Computed properties of BTl3Al3Sb7 (R3m)

BTl3Al3Sb7 was built from InGa3Al3Sb7 (R3m; itself made from AlSb by substitution) by replacing In by B, then replacing Ga by Tl.

The geometry is from r2SCAN (VASP, 520 eV cutoff) under symmetry constraints. Values from PBEsol (VASP) and the machine-learned potential SevenNet-l3i5 follow a separate relaxation.

Computing times, on virtual CPUs of a shared Intel Xeon server
Method | k-points | One run
r2SCAN (VASP) | 8×8×8 | 6.1 min on 16 CPUs
PBEsol (VASP) | 8×8×8 | 2.6 min on 12 CPUs
MS0 (VASP) | 8×8×8 | 8.8 min on 8 CPUs
HSE06 (VASP) | 5×5×5 | 3.3 h on 16 CPUs
SevenNet-l3i5 | n/a | under 1 s on 1 CPU
One run is the wall time to compute the 14-atom cell from scratch, at fixed geometry with those k-points, plus any analysis of its bands, orbitals and charges, which differs between methods.

A machine-learned potential finds that this structure, once disturbed, distorts and gains at least 46 meV per atom. The density of states is a broadened average over interpolated bands, and can be 20% or more from the value at the Fermi level itself.

The crystal is trigonal, R3m (No. 160, hexagonal axes), with a = 4.423 Å, c = 76.992 Å. Its sites are Al 3a (0, 0, 0.0031), 3a (0, 0, 0.7159), 3a (0, 0, 0.2904); Tl 3a (0, 0, 0.1356), 3a (0, 0, 0.8548), 3a (0, 0, 0.5739); B 3a (0, 0, 0.4239); Sb 3a (0, 0, 0.6811), 3a (0, 0, 0.3939), 3a (0, 0, 0.0985), 3a (0, 0, 0.8179), 3a (0, 0, 0.5369), 3a (0, 0, 0.2557), 3a (0, 0, 0.9683).

Property | Method and value
Formation energy (eV/atom) | r2SCAN gives 0.116, PBEsol gives 0.214, SevenNet-l3i5 gives 0.143
Volume per atom (Å³) | r2SCAN gives 31.06, PBEsol gives 30.59, SevenNet-l3i5 gives 31.42
Bulk modulus (GPa) | SevenNet-l3i5 gives 41
Density of states within 0.4 eV of E_F (states/eV per atom) | r2SCAN gives 0.10, PBEsol gives 0.14

It has no band gap in r2SCAN.

At 0 K, SevenNet-l3i5 finds a vibration that is very soft or unstable. In r2SCAN it is unstable against its elements.